Relaxed structures: WMoC2

One point defect at a time was put into WMoC2: C vacancy (next to 4 Mo and 2 W); W vacancy. The perfect cell has 32 atoms. Its lattice was held, and the atoms relaxed.

WMoC2 (Pmm2), relaxed in PBEsol (VASP):
{"group": "Pmm2", "cell": {"a": 2.82, "b": 2.897, "c": 5.017}, "sites": [["C", "1c", 0.5, 0, 0.3343], ["C", "1d", 0.5, 0.5, 0.8325], ["Mo", "1a", 0, 0, 0.9995], ["W", "1b", 0, 0.5, 0.5004]]}

A neutral C vacancy (next to 4 Mo and 2 W) in WMoC2 (Pmm2), 32-atom cell, relaxed in PBEsol (VASP):
{"group": "Fmm2", "cell": {"a": 11.28, "b": 11.59, "c": 10.035}, "sites": [["C", "4a", 0, 0, 0.8334], ["C", "8b", 0.25, 0.25, 0.3323], ["C", "8c", 0, 0.1239, 0.5804], ["C", "8c", 0, 0.1243, 0.0854], ["C", "8c", 0, 0.2482, 0.3336], ["C", "8d", 0.249, 0, 0.3343], ["C", "16e", 0.2499, 0.1252, 0.5834], ["Mo", "16e", 0.1245, 0.1249, 0.7502], ["Mo", "16e", 0.1272, 0.1252, 0.2505], ["W", "8d", 0.1246, 0, 0.0004], ["W", "8d", 0.1269, 0, 0.5004], ["W", "16e", 0.1246, 0.2499, 0.4992]]}

A neutral W vacancy in WMoC2 (Pmm2), 32-atom cell, relaxed in PBEsol (VASP):
{"group": "Fmm2", "cell": {"a": 11.28, "b": 11.59, "c": 10.035}, "sites": [["C", "8d", 0.1258, 0, 0.7105], ["C", "8d", 0.1287, 0, 0.199], ["C", "16e", 0.1223, 0.2498, 0.7091], ["C", "16e", 0.1256, 0.1244, 0.9565], ["C", "16e", 0.1289, 0.1319, 0.4631], ["Mo", "8c", 0, 0.1222, 0.1259], ["Mo", "8c", 0, 0.125, 0.6226], ["Mo", "16e", 0.25, 0.125, 0.6246], ["W", "4a", 0, 0, 0.8746], ["W", "8b", 0.25, 0.25, 0.3758], ["W", "8c", 0, 0.2482, 0.3773], ["W", "8d", 0.2413, 0, 0.3744]]}
